Relaxed structures: InVO4

In InVO4, a fraction x of the V atoms was replaced by Ta. Every composition used one cell of 12 atoms with 2 of these sites, and the atoms and the lattice relaxed.

InTaO4 (Cmcm), relaxed in PBE (VASP):
{"group": "Cmcm", "cell": {"a": 6.064, "b": 9.018, "c": 6.793}, "sites": [["In", "4a", 0, 0, 0], ["O", "8f", 0, 0.2342, 0.0337], ["O", "8g", 0.2386, 0.0259, 0.75], ["Ta", "4c", 0, 0.354, 0.25]]}
